Computed properties of YAuAgIn (F-43m)

The starting structure is a calculated one from the Open Quantum Materials Database.

Method
Our DFT code relaxed the cell in r2SCAN, with our DFT code's soft PAW datasets, plane waves to 500 eV, Gaussian smearing of 0.1 eV. A copy was also relaxed with the hybrid HSE06 (our DFT code).

Computing times, on virtual CPUs of a shared AMD EPYC server
Method | k-points | One run
r2SCAN (our DFT code) | 10×10×10 | 31 s on 1 CPU
r2SCAN-L (VASP) | 10×10×10 | not given
revTPSS (VASP) | 10×10×10 | not given
HSE06 (our DFT code) | 8×8×8 | 41 s on 4 CPUs
One run is the wall time to compute the 4-atom cell from scratch, at fixed geometry with those k-points, plus any analysis of its bands, orbitals and charges, which differs between methods.

The plasma energy is the unscreened one, from the bands' slopes on the Fermi surface, which was sampled on a fine grid of its own, and not on the k-mesh. It is not the plasmon's energy, which is shifted by transitions between bands. Among metals that have been measured, Drude fits to optical data mostly come within 10% of such values for simple and noble metals. They are up to about 40% lower for transition metals and their compounds, and lower still for strongly correlated ones. Spin-orbit coupling can matter with Au: in tests on metals with 5d elements, it lowered the plasma energy by 5% typically and 17% at most. The resistivity is only the part that phonons cause in a perfect, ordered crystal, by the Boltzmann equation with harmonic phonons and no thermal expansion. ABINIT's is scaled to our DFT code's PBEsol plasma energy. In tests, half of 74 compounds measured 1.1 to 2 times r2SCAN's value, or 1.2 to 2.1 times PBEsol's, in part from their defects. A quarter measured more, carbides often several times as much, and a few about a third less than was computed. Spin-orbit coupling is left out, and can matter with Au: in tests with Ta, W, Re, Ir and Pt, leaving it out put the resistivity 4 to 36% low. HSE06 tends to make a metal's bands too wide and its moments too large, so a GGA is often nearer to measurement.

Structure
The crystal is cubic (F-43m). Its primitive cell in extended XYZ format, in Å:
4
Lattice="0 3.4714 3.4714 3.4714 0 3.4714 3.4714 3.4714 0" pbc="T T T"
Y 0 0 0
Ag 5.207 5.207 5.207
In 3.471 3.471 3.471
Au 1.736 1.736 1.736

Properties
Formation energy (eV/atom): r2SCAN gives −0.613, HSE06 gives −0.618
Volume per atom (Å³): r2SCAN gives 20.92, HSE06 gives 21.04
Resistivity from phonons at 300 K (mean over directions), in μΩ cm: r2SCAN gives 23.0
Drude plasma energy (mean over directions), in eV: r2SCAN gives 5.23

It has no band gap in r2SCAN, and the states at the Fermi level are mainly Y d and In p. It has none in HSE06 either.

Stability
At 0 K, r2SCAN finds no imaginary vibration in a supercell of 108 atoms, though the machine-learned potential PET-OMat-S finds a vibration that is very soft or unstable.